Relaxed structures: Mo2S3Te

In Mo2S3Te, a fraction x of the Te atoms was replaced by Se. Every composition used one cell of 12 atoms with 2 of these sites, and the atoms and the lattice relaxed.

Mo2S3Te (Cm), relaxed in HSE06+D3 (VASP):
{"group": "Cm", "cell": {"a": 13.191, "b": 3.223, "c": 5.547, "beta": 97.33}, "sites": [["Mo", "2a", 0.0055, 0, 0.0075], ["Mo", "2a", 0.0062, 0.5, 0.4961], ["S", "2a", 0.1184, 0.5, 0.87], ["S", "2a", 0.1238, 0, 0.3709], ["S", "2a", 0.3896, 0.5, 0.3004], ["Te", "2a", 0.3588, 0, 0.7892]]}

Mo2S3Te (Cm), relaxed in rev-vdW-DF2 (Quantum ESPRESSO):
{"group": "Cm", "cell": {"a": 13.097, "b": 3.265, "c": 5.614, "beta": 97.48}, "sites": [["Mo", "2a", 0.4934, 0, 0.5043], ["Mo", "2a", 0.4942, 0.5, 0.992], ["S", "2a", 0.1124, 0, 0.7001], ["S", "2a", 0.3733, 0.5, 0.6288], ["S", "2a", 0.3796, 0, 0.1287], ["Te", "2a", 0.1449, 0.5, 0.2121]]}

Mo4S6TeSe (P1), relaxed in rev-vdW-DF2 (Quantum ESPRESSO):
12
Lattice="-0.7601 -3.2313 5.5296 0.7677 -3.2308 -5.5283 6.4566 1.608 0" pbc="T T T"
Mo 0.824 -3.217 -5.496
S 5.495 -1.624 -3.888
S 2.127 -3.234 -3.461
Mo 0.453 -1.616 -2.787
Se 4.94 -3.244 -1.154
Te 4.702 -0.007 -1.186
S 1.697 -4.835 -0.702
S 1.664 -1.623 -0.701
Mo 0.045 -3.245 0.031
S 4.724 -1.625 1.645
S 1.352 -3.224 2.056
Mo -0.32 -1.615 2.756

Mo2S3Se (P1), relaxed in HSE06+D3 (VASP):
12
Lattice="-0.7652 -3.1676 5.4283 0.7632 -3.1678 -5.4286 6.3733 1.5858 -0.0112" pbc="T T T"
Mo 0.791 -3.168 -5.411
S 5.395 -1.582 -3.838
S 2.072 -3.168 -3.401
Mo 0.419 -1.584 -2.723
Se 4.849 -3.165 -1.15
Se 4.85 0.002 -1.15
S 1.658 -4.752 -0.687
S 1.659 -1.584 -0.687
Mo 0.027 -3.168 0.018
S 4.631 -1.581 1.59
S 1.308 -3.168 2.028
Mo -0.345 -1.584 2.705

Mo2S3Se (started in P1), relaxed in rev-vdW-DF2 (Quantum ESPRESSO):
{"group": "Cm", "cell": {"a": 12.638, "b": 3.204, "c": 5.544, "beta": 98.26}, "sites": [["Mo", "2a", 0.497, 0, 0.5017], ["Mo", "2a", 0.4975, 0.5, 0.9965], ["S", "2a", 0.1216, 0, 0.7062], ["S", "2a", 0.372, 0.5, 0.6252], ["S", "2a", 0.3748, 0, 0.1251], ["Se", "2a", 0.135, 0.5, 0.2113]]}

Mo2S3Se (started in P1), relaxed in r2SCAN+D3(BJ) (VASP):
{"group": "Cm", "cell": {"a": 12.599, "b": 3.204, "c": 5.545, "beta": 98.28}, "sites": [["Mo", "2a", 0.4971, 0, 0.5018], ["Mo", "2a", 0.4976, 0.5, 0.9964], ["S", "2a", 0.1209, 0, 0.7059], ["S", "2a", 0.3728, 0.5, 0.6255], ["S", "2a", 0.3756, 0, 0.1254], ["Se", "2a", 0.1341, 0.5, 0.211]]}
